Relaxed structures: KCdCl3

In KCdCl3, one Cl atom in 18 (4-fold site) was replaced by O or S. All runs used one cell of 30 atoms, in which the atoms and the lattice relaxed.

KCdCl3 (Imma), relaxed in HSE06:
{"group": "Imma", "cell": {"a": 7.313, "b": 10.2, "c": 7.345}, "sites": [["Cd", "4b", 0, 0, 0.5], ["Cl", "4e", 0, 0.25, 0.4078], ["Cl", "8g", 0.25, 0.0502, 0.75], ["K", "4e", 0, 0.25, 0.9837]]}

KCdCl3 (Imma), relaxed in r2SCAN:
{"group": "Imma", "cell": {"a": 7.255, "b": 10.137, "c": 7.337}, "sites": [["Cd", "4b", 0, 0, 0.5], ["Cl", "4e", 0, 0.25, 0.4074], ["Cl", "8g", 0.25, 0.0504, 0.75], ["K", "4e", 0, 0.25, 0.9851]]}

O substituting for Cl (4-fold site) in KCdCl3 (Imma), 1 in 18, spin-polarized, relaxed in HSE06:
30
Lattice="-0.0779 -7.2176 0.1112 -8.4032 0 -5.8882 10.4525 3.8128 -5.9767" pbc="T T T"
Cl 1.117 1.236 -10.533
K 0.828 -1.908 -10.131
Cd 3.01 1.906 -8.884
Cl -4.479 0.337 -7.868
K 5.347 -1.673 -7.69
Cl -1.006 -1.059 -7.527
Cl 1.45 -3.741 -7.389
Cl 5.166 2.492 -7.368
Cl 2.557 -0.156 -7.217
K -1.334 -5.186 -6.938
Cl -3.939 -3.249 -6.887
Cd 7.407 1.727 -6.085
Cd -5.351 -5.311 -5.892
Cd 0.934 -1.602 -5.805
Cl 6.088 -0.342 -5.009
K 3.398 1.782 -4.751
Cl -6.614 0 -4.635
Cl -3.19 -5.897 -4.383
Cl -0.658 -3.063 -4.322
Cl 0.448 0.52 -4.3
Cl 2.956 -2.346 -4.242
K -3.431 -1.732 -4.103
Cl 6.485 -3.925 -3.977
Cl -5.867 -3.609 -4.028
Cd 5.237 -1.803 -3.006
Cd -1.22 -5.131 -2.714
O -2.555 -3.609 -1.707
K 1.135 -1.497 -1.629
Cl -1.829 0 -1.281
Cl 0.856 -4.641 -1.22

O substituting for Cl (4-fold site) in KCdCl3 (Imma), 1 in 18, spin-polarized, relaxed in PBEsol:
30
Lattice="-0.0795 -7.1578 0.1134 -8.2973 0 -5.814 10.2563 3.79 -5.8095" pbc="T T T"
Cl 1.065 1.256 -10.326
K 0.798 -1.864 -9.952
Cd 2.912 1.914 -8.669
Cl -4.408 0.328 -7.787
K 5.244 -1.652 -7.564
Cl -1.023 -1.06 -7.395
Cl 1.352 -3.696 -7.18
Cl 5.021 2.496 -7.184
Cl 2.493 -0.149 -7.053
K -1.353 -5.163 -6.816
Cl -3.898 -3.219 -6.759
Cd 7.28 1.717 -5.975
Cd -5.275 -5.282 -5.814
Cd 0.868 -1.563 -5.661
Cl 6.077 -0.405 -4.943
Cl -6.512 0 -4.563
K 3.308 1.795 -4.641
Cl -3.159 -5.864 -4.338
Cl 0.408 0.572 -4.23
Cl -0.692 -2.962 -4.111
Cl 2.876 -2.307 -4.133
Cl -5.814 -3.579 -3.989
K -3.44 -1.715 -3.999
Cl 6.34 -3.94 -3.868
Cd 5.152 -1.804 -2.947
Cd -1.251 -5.084 -2.628
O -2.597 -3.579 -1.735
K 1.096 -1.504 -1.548
Cl -1.794 0 -1.257
Cl 0.835 -4.624 -1.17

O substituting for Cl (4-fold site) in KCdCl3 (Imma), 1 in 18, spin-polarized, relaxed in r2SCAN:
30
Lattice="-0.0776 -7.1855 0.1108 -8.3518 0 -5.8522 10.3856 3.7965 -5.9359" pbc="T T T"
Cl 1.117 1.243 -10.479
K 0.834 -1.896 -10.071
Cd 2.986 1.9 -8.813
Cl -4.432 0.34 -7.842
K 5.336 -1.668 -7.672
Cl -0.997 -1.051 -7.485
Cl 1.424 -3.729 -7.314
Cl 5.118 2.488 -7.309
Cl 2.55 -0.169 -7.179
K -1.335 -5.159 -6.879
Cl -3.921 -3.22 -6.829
Cd 7.357 1.719 -6.055
Cd -5.308 -5.29 -5.862
Cd 0.922 -1.592 -5.76
Cl 6.084 -0.369 -5.005
K 3.387 1.77 -4.731
Cl -6.555 0 -4.593
Cl -3.167 -5.877 -4.371
Cl -0.671 -3.02 -4.25
Cl 0.452 0.542 -4.284
Cl 2.932 -2.338 -4.207
Cl -5.843 -3.593 -4.012
K -3.433 -1.721 -4.042
Cl 6.436 -3.931 -3.938
Cd 5.209 -1.797 -2.992
Cd -1.223 -5.108 -2.695
O -2.575 -3.593 -1.722
K 1.127 -1.493 -1.603
Cl -1.829 0 -1.282
Cl 0.84 -4.632 -1.197

S substituting for Cl (4-fold site) in KCdCl3 (Imma), 1 in 18, spin-polarized, relaxed in HSE06:
30
Lattice="-0.0211 -7.3665 0.0301 -8.4428 0 -5.9159 10.46 3.742 -5.9454" pbc="T T T"
Cl 1.047 1.158 -10.335
K 0.867 -1.995 -10.2
Cd 3.048 1.85 -8.85
Cl -4.529 0.185 -7.83
K 5.104 -1.852 -7.716
Cl -1.012 -1.164 -7.585
Cl 1.533 -3.81 -7.499
Cl 5.125 2.476 -7.363
K -1.212 -5.404 -7.054
Cl 2.527 -0.149 -7.137
Cl -3.849 -3.476 -7.019
Cd -5.281 -5.474 -5.945
Cd 0.938 -1.763 -5.874
Cd 7.43 1.802 -5.925
Cl 6.043 -0.426 -5.018
Cl -6.672 0 -4.675
K 3.395 1.779 -4.646
Cl -3.175 -6.1 -4.5
Cl -0.657 -3.199 -4.439
K -3.514 -1.773 -4.399
Cl 2.964 -2.46 -4.277
Cl 0.43 0.432 -4.339
Cl -5.952 -3.683 -4.148
Cl 6.508 -4.056 -4.03
Cd 5.238 -1.861 -3.028
Cd -1.037 -5.427 -2.825
S -2.608 -3.683 -1.805
K 1.148 -1.629 -1.618
Cl 1.082 -4.782 -1.403
Cl -1.665 0 -1.166

S substituting for Cl (4-fold site) in KCdCl3 (Imma), 1 in 18, spin-polarized, relaxed in PBEsol:
30
Lattice="-0.0322 -7.3296 0.0459 -8.3254 0 -5.8337 10.2455 3.7526 -5.7641" pbc="T T T"
Cl 0.977 1.17 -10.102
K 0.819 -1.937 -9.973
Cd 2.936 1.875 -8.621
Cl -4.472 0.181 -7.727
K 4.963 -1.848 -7.575
Cl -1.044 -1.142 -7.429
Cl 1.423 -3.758 -7.284
Cl 4.991 2.492 -7.163
Cl 2.456 -0.129 -6.956
K -1.229 -5.384 -6.889
Cl -3.811 -3.448 -6.869
Cd -5.212 -5.452 -5.849
Cd 7.303 1.813 -5.802
Cd 0.858 -1.708 -5.708
Cl 5.997 -0.489 -4.952
Cl -6.562 0 -4.598
K 3.318 1.807 -4.522
Cl -3.141 -6.069 -4.416
K -3.538 -1.729 -4.301
Cl 0.404 0.502 -4.267
Cl -0.719 -3.088 -4.224
Cl 2.874 -2.435 -4.164
Cl -5.896 -3.665 -4.097
Cl 6.34 -4.079 -3.882
Cd 5.141 -1.869 -2.963
Cd -1.072 -5.39 -2.706
S -2.665 -3.665 -1.833
K 1.119 -1.64 -1.544
Cl 1.052 -4.747 -1.351
Cl -1.586 0 -1.111

S substituting for Cl (4-fold site) in KCdCl3 (Imma), 1 in 18, spin-polarized, relaxed in r2SCAN:
30
Lattice="-0.014 -7.3552 0.02 -8.3677 0 -5.8633 10.3739 3.7185 -5.9024" pbc="T T T"
Cl 1.021 1.15 -10.244
K 0.878 -1.995 -10.144
Cd 3.021 1.833 -8.776
Cl -4.467 0.172 -7.763
K 5.095 -1.866 -7.691
Cl -0.985 -1.159 -7.536
Cl 1.538 -3.808 -7.431
Cl 5.097 2.471 -7.299
Cl 2.54 -0.157 -7.083
K -1.185 -5.407 -7.006
Cl -3.798 -3.479 -6.94
Cd -5.225 -5.47 -5.91
Cd 7.348 1.792 -5.894
Cd 0.941 -1.764 -5.828
Cl 5.984 -0.418 -5.003
Cl -6.608 0 -4.63
K 3.371 1.771 -4.604
Cl -3.128 -6.107 -4.464
Cl -0.667 -3.218 -4.413
K -3.498 -1.77 -4.332
Cl 0.444 0.401 -4.306
Cl 2.941 -2.478 -4.235
Cl -5.924 -3.678 -4.136
Cl 6.464 -4.037 -3.995
Cd 5.203 -1.872 -3.009
Cd -1.039 -5.429 -2.827
S -2.585 -3.678 -1.796
K 1.125 -1.642 -1.594
Cl 1.08 -4.786 -1.425
Cl -1.65 0 -1.156
